Relaxed structures: CsF

In CsF, every F atom was replaced by Cl, Br or I. Each began in the structure of CsF, and the atoms and the lattice relaxed within its symmetry.

CsF (Fm-3m), relaxed in LDA (VASP):
{"group": "Fm-3m", "cell": {"a": 5.817}, "sites": [["Cs", "4a", 0, 0, 0], ["F", "4b", 0, 0, 0.5]]}

CsBr (Fm-3m), relaxed in PBEsol (Quantum ESPRESSO):
{"group": "Fm-3m", "cell": {"a": 7.187}, "sites": [["Br", "4b", 0, 0, 0.5], ["Cs", "4a", 0, 0, 0]]}
